Relaxed structures: TaCrN2

Biaxial strain was applied to TaCrN2 in the (001) plane. Positive strain is tensile. The atoms and the rest of the lattice relaxed, so that the only stress is the imposed one.

TaCrN2 (P4/mmm), spin-polarized, unstable to distortion according to a learned potential, relaxed in optB86b-vdW (VASP):
{"group": "P4/mmm", "cell": {"a": 3.048, "c": 4.248}, "sites": [["Cr", "1b", 0, 0, 0.5], ["N", "1a", 0, 0, 0], ["N", "1d", 0.5, 0.5, 0.5], ["Ta", "1c", 0.5, 0.5, 0]]}

TaCrN2 (P4/mmm), +1.5% biaxial strain in the (001) plane, spin-polarized, relaxed in PBEsol (GPAW):
{"group": "P4/mmm", "cell": {"a": 3.073, "c": 4.204}, "sites": [["Cr", "1b", 0, 0, 0.5], ["N", "1a", 0, 0, 0], ["N", "1d", 0.5, 0.5, 0.5], ["Ta", "1c", 0.5, 0.5, 0]]}

TaCrN2 (P4/mmm), +1.5% biaxial strain in the (001) plane, spin-polarized, relaxed in optB86b-vdW (VASP):
{"group": "P4/mmm", "cell": {"a": 3.093, "c": 4.227}, "sites": [["Cr", "1b", 0, 0, 0.5], ["N", "1a", 0, 0, 0], ["N", "1d", 0.5, 0.5, 0.5], ["Ta", "1c", 0.5, 0.5, 0]]}

TaCrN2 (P4/mmm), +3% biaxial strain in the (001) plane, spin-polarized, relaxed in PBEsol (GPAW):
{"group": "P4/mmm", "cell": {"a": 3.119, "c": 4.181}, "sites": [["Cr", "1b", 0, 0, 0.5], ["N", "1a", 0, 0, 0], ["N", "1d", 0.5, 0.5, 0.5], ["Ta", "1c", 0.5, 0.5, 0]]}

TaCrN2 (P4/mmm), +3% biaxial strain in the (001) plane, spin-polarized, relaxed in optB86b-vdW (VASP):
{"group": "P4/mmm", "cell": {"a": 3.139, "c": 4.203}, "sites": [["Cr", "1b", 0, 0, 0.5], ["N", "1a", 0, 0, 0], ["N", "1d", 0.5, 0.5, 0.5], ["Ta", "1c", 0.5, 0.5, 0]]}

TaCrN2 (P4/mmm), +4.5% biaxial strain in the (001) plane, spin-polarized, relaxed in PBEsol (GPAW):
{"group": "P4/mmm", "cell": {"a": 3.164, "c": 4.162}, "sites": [["Cr", "1b", 0, 0, 0.5], ["N", "1a", 0, 0, 0], ["N", "1d", 0.5, 0.5, 0.5], ["Ta", "1c", 0.5, 0.5, 0]]}

TaCrN2 (P4/mmm), +4.5% biaxial strain in the (001) plane, spin-polarized, relaxed in optB86b-vdW (VASP):
{"group": "P4/mmm", "cell": {"a": 3.185, "c": 4.184}, "sites": [["Cr", "1b", 0, 0, 0.5], ["N", "1a", 0, 0, 0], ["N", "1d", 0.5, 0.5, 0.5], ["Ta", "1c", 0.5, 0.5, 0]]}

TaCrN2 (P4/mmm), +4.5% biaxial strain in the (001) plane, other dimensions held, spin-polarized, relaxed in PBEsol (GPAW):
{"group": "P4/mmm", "cell": {"a": 3.164, "c": 4.225}, "sites": [["Cr", "1b", 0, 0, 0.5], ["N", "1a", 0, 0, 0], ["N", "1d", 0.5, 0.5, 0.5], ["Ta", "1c", 0.5, 0.5, 0]]}

TaCrN2 (P4/mmm), +4.5% biaxial strain in the (001) plane, other dimensions held, spin-polarized, relaxed in optB86b-vdW (VASP):
{"group": "P4/mmm", "cell": {"a": 3.185, "c": 4.248}, "sites": [["Cr", "1b", 0, 0, 0.5], ["N", "1a", 0, 0, 0], ["N", "1d", 0.5, 0.5, 0.5], ["Ta", "1c", 0.5, 0.5, 0]]}
